Relaxed structures: MgCdZn2O4

In MgCdZn2O4, one O atom in 16 (next to 2 Cd, 2 Mg and 2 Zn) was replaced by N, F or Cl. All runs used one cell of 32 atoms, in which the atoms and the lattice relaxed.

MgCdZn2O4 (Cmmm), relaxed in r2SCAN:
{"group": "Cmmm", "cell": {"a": 6.217, "b": 8.736, "c": 3.08}, "sites": [["Cd", "2c", 0, 0.5, 0.5], ["Mg", "2d", 0, 0, 0.5], ["O", "4g", 0.2281, 0, 0], ["O", "4j", 0, 0.2395, 0.5], ["Zn", "4e", 0.25, 0.25, 0]]}

MgCdZn2O4 (Cmmm), relaxed in r2SCAN+D4:
{"group": "Cmmm", "cell": {"a": 6.199, "b": 8.711, "c": 3.071}, "sites": [["Cd", "2c", 0, 0.5, 0.5], ["Mg", "2d", 0, 0, 0.5], ["O", "4g", 0.2279, 0, 0], ["O", "4j", 0, 0.2394, 0.5], ["Zn", "4e", 0.25, 0.25, 0]]}

N substituting for O (next to 2 Cd, 2 Mg and 2 Zn) in MgCdZn2O4 (Cmmm), 1 in 16, spin-polarized, relaxed in r2SCAN:
{"group": "Imm2", "cell": {"a": 8.709, "b": 12.442, "c": 6.209}, "sites": [["Cd", "4d", 0, 0.1265, 0.4982], ["Cd", "4d", 0, 0.3763, 0.4996], ["Mg", "4d", 0, 0.1306, 0.0008], ["Mg", "4d", 0, 0.3765, 0.0011], ["N", "2a", 0, 0, 0.7636], ["O", "2a", 0, 0, 0.2207], ["O", "2b", 0, 0.5, 0.2286], ["O", "2b", 0, 0.5, 0.7726], ["O", "4d", 0, 0.2509, 0.2307], ["O", "4d", 0, 0.2526, 0.7725], ["O", "8e", 0.2396, 0.1271, 0.0037], ["O", "8e", 0.2401, 0.3746, 0.9979], ["Zn", "4c", 0.2429, 0, 0.7507], ["Zn", "4c", 0.2499, 0.5, 0.749], ["Zn", "8e", 0.2484, 0.25, 0.7507]]}

N substituting for O (next to 2 Cd, 2 Mg and 2 Zn) in MgCdZn2O4 (Cmmm), 1 in 16, spin-polarized, relaxed in PBEsol:
{"group": "Imm2", "cell": {"a": 8.717, "b": 12.4, "c": 6.196}, "sites": [["Cd", "4d", 0, 0.1249, 0.4994], ["Cd", "4d", 0, 0.3759, 0.4997], ["Mg", "4d", 0, 0.1285, 0.9999], ["Mg", "4d", 0, 0.376, 0.0018], ["N", "2a", 0, 0, 0.7604], ["O", "2a", 0, 0, 0.2208], ["O", "2b", 0, 0.5, 0.2293], ["O", "2b", 0, 0.5, 0.7725], ["O", "4d", 0, 0.2494, 0.2324], ["O", "4d", 0, 0.2521, 0.7724], ["O", "8e", 0.2387, 0.3739, 0.9978], ["O", "8e", 0.24, 0.1266, 0.0031], ["Zn", "4c", 0.2417, 0, 0.7504], ["Zn", "4c", 0.249, 0.5, 0.7493], ["Zn", "8e", 0.2485, 0.25, 0.7507]]}

N substituting for O (next to 2 Cd, 2 Mg and 2 Zn) in MgCdZn2O4 (Cmmm), 1 in 16, spin-polarized, relaxed in r2SCAN+D4:
{"group": "Imm2", "cell": {"a": 8.684, "b": 12.399, "c": 6.19}, "sites": [["Cd", "4d", 0, 0.1263, 0.4981], ["Cd", "4d", 0, 0.3762, 0.4996], ["Mg", "4d", 0, 0.1305, 0.0006], ["Mg", "4d", 0, 0.3764, 0.0012], ["N", "2a", 0, 0, 0.7637], ["O", "2a", 0, 0, 0.2202], ["O", "2b", 0, 0.5, 0.2284], ["O", "2b", 0, 0.5, 0.7729], ["O", "4d", 0, 0.2507, 0.2306], ["O", "4d", 0, 0.2525, 0.7727], ["O", "8e", 0.2395, 0.127, 0.0039], ["O", "8e", 0.2399, 0.3745, 0.9982], ["Zn", "4c", 0.2429, 0, 0.7506], ["Zn", "4c", 0.2496, 0.5, 0.7484], ["Zn", "8e", 0.2485, 0.25, 0.7507]]}

F substituting for O (next to 2 Cd, 2 Mg and 2 Zn) in MgCdZn2O4 (Cmmm), 1 in 16, relaxed in r2SCAN:
{"group": "Imm2", "cell": {"a": 8.832, "b": 12.35, "c": 6.257}, "sites": [["Cd", "4d", 0, 0.1267, 0.4935], ["Cd", "4d", 0, 0.374, 0.5041], ["F", "2a", 0, 0, 0.7926], ["Mg", "4d", 0, 0.1292, 0.0089], ["Mg", "4d", 0, 0.3745, 0.9968], ["O", "2a", 0, 0, 0.2278], ["O", "2b", 0, 0.5, 0.2255], ["O", "2b", 0, 0.5, 0.7717], ["O", "4d", 0, 0.2469, 0.772], ["O", "4d", 0, 0.2525, 0.2272], ["O", "8e", 0.2382, 0.123, 0.9953], ["O", "8e", 0.2416, 0.3761, 0.0014], ["Zn", "4c", 0.2324, 0.5, 0.2475], ["Zn", "4c", 0.2498, 0, 0.247], ["Zn", "8e", 0.249, 0.2473, 0.7504]]}

F substituting for O (next to 2 Cd, 2 Mg and 2 Zn) in MgCdZn2O4 (Cmmm), 1 in 16, relaxed in PBEsol:
{"group": "Imm2", "cell": {"a": 8.82, "b": 12.35, "c": 6.25}, "sites": [["Cd", "4d", 0, 0.1271, 0.4929], ["Cd", "4d", 0, 0.374, 0.504], ["F", "2a", 0, 0, 0.7928], ["Mg", "4d", 0, 0.129, 0.0089], ["Mg", "4d", 0, 0.3745, 0.9966], ["O", "2a", 0, 0, 0.2289], ["O", "2b", 0, 0.5, 0.2253], ["O", "2b", 0, 0.5, 0.7713], ["O", "4d", 0, 0.2469, 0.7717], ["O", "4d", 0, 0.2528, 0.2272], ["O", "8e", 0.2385, 0.123, 0.9953], ["O", "8e", 0.2422, 0.3763, 0.0016], ["Zn", "4c", 0.2324, 0.5, 0.2483], ["Zn", "4c", 0.2499, 0, 0.2475], ["Zn", "8e", 0.249, 0.2474, 0.7501]]}

F substituting for O (next to 2 Cd, 2 Mg and 2 Zn) in MgCdZn2O4 (Cmmm), 1 in 16, relaxed in r2SCAN+D4:
{"group": "Imm2", "cell": {"a": 8.806, "b": 12.314, "c": 6.24}, "sites": [["Cd", "4d", 0, 0.1265, 0.4937], ["Cd", "4d", 0, 0.374, 0.504], ["F", "2a", 0, 0, 0.7929], ["Mg", "4d", 0, 0.1292, 0.0089], ["Mg", "4d", 0, 0.3745, 0.9968], ["O", "2a", 0, 0, 0.2275], ["O", "2b", 0, 0.5, 0.2253], ["O", "2b", 0, 0.5, 0.7719], ["O", "4d", 0, 0.2469, 0.7723], ["O", "4d", 0, 0.2525, 0.2271], ["O", "8e", 0.238, 0.123, 0.9953], ["O", "8e", 0.2414, 0.3761, 0.0012], ["Zn", "4c", 0.2326, 0.5, 0.2475], ["Zn", "4c", 0.2499, 0, 0.247], ["Zn", "8e", 0.249, 0.2475, 0.7503]]}

Cl substituting for O (next to 2 Cd, 2 Mg and 2 Zn) in MgCdZn2O4 (Cmmm), 1 in 16, relaxed in r2SCAN:
{"group": "Imm2", "cell": {"a": 8.634, "b": 12.899, "c": 6.516}, "sites": [["Cd", "4d", 0, 0.1363, 0.4759], ["Cd", "4d", 0, 0.3785, 0.5011], ["Cl", "2a", 0, 0, 0.7827], ["Mg", "4d", 0, 0.1457, 0.027], ["Mg", "4d", 0, 0.3722, 0.9871], ["O", "2a", 0, 0, 0.2378], ["O", "2b", 0, 0.5, 0.2244], ["O", "2b", 0, 0.5, 0.7753], ["O", "4d", 0, 0.2486, 0.7809], ["O", "4d", 0, 0.2609, 0.2368], ["O", "8e", 0.2382, 0.1357, 0.0343], ["O", "8e", 0.2421, 0.3704, 0.0185], ["Zn", "4c", 0.2246, 0.5, 0.1766], ["Zn", "4c", 0.2436, 0, 0.1993], ["Zn", "8e", 0.2439, 0.243, 0.7498]]}

Cl substituting for O (next to 2 Cd, 2 Mg and 2 Zn) in MgCdZn2O4 (Cmmm), 1 in 16, relaxed in PBEsol:
{"group": "Imm2", "cell": {"a": 8.608, "b": 12.908, "c": 6.51}, "sites": [["Cd", "4d", 0, 0.1364, 0.4754], ["Cd", "4d", 0, 0.3787, 0.5001], ["Cl", "2a", 0, 0, 0.7822], ["Mg", "4d", 0, 0.1455, 0.0275], ["Mg", "4d", 0, 0.3721, 0.9863], ["O", "2a", 0, 0, 0.2376], ["O", "2b", 0, 0.5, 0.2249], ["O", "2b", 0, 0.5, 0.7752], ["O", "4d", 0, 0.2482, 0.7811], ["O", "4d", 0, 0.2615, 0.2373], ["O", "8e", 0.239, 0.136, 0.0357], ["O", "8e", 0.2429, 0.3698, 0.0197], ["Zn", "4c", 0.2255, 0.5, 0.1738], ["Zn", "4c", 0.2443, 0, 0.1972], ["Zn", "8e", 0.2436, 0.243, 0.7502]]}

Cl substituting for O (next to 2 Cd, 2 Mg and 2 Zn) in MgCdZn2O4 (Cmmm), 1 in 16, relaxed in r2SCAN+D4:
{"group": "Imm2", "cell": {"a": 8.681, "b": 12.729, "c": 6.435}, "sites": [["Cd", "4d", 0, 0.1369, 0.4761], ["Cd", "4d", 0, 0.3783, 0.5036], ["Cl", "2a", 0, 0, 0.7791], ["Mg", "4d", 0, 0.1441, 0.0259], ["Mg", "4d", 0, 0.3738, 0.9886], ["O", "2a", 0, 0, 0.2351], ["O", "2b", 0, 0.5, 0.2237], ["O", "2b", 0, 0.5, 0.7744], ["O", "4d", 0, 0.2487, 0.7779], ["O", "4d", 0, 0.2616, 0.2331], ["O", "8e", 0.238, 0.1343, 0.0272], ["O", "8e", 0.242, 0.3742, 0.0119], ["Zn", "4c", 0.2252, 0.5, 0.197], ["Zn", "4c", 0.2446, 0, 0.2174], ["Zn", "8e", 0.2442, 0.2427, 0.7479]]}
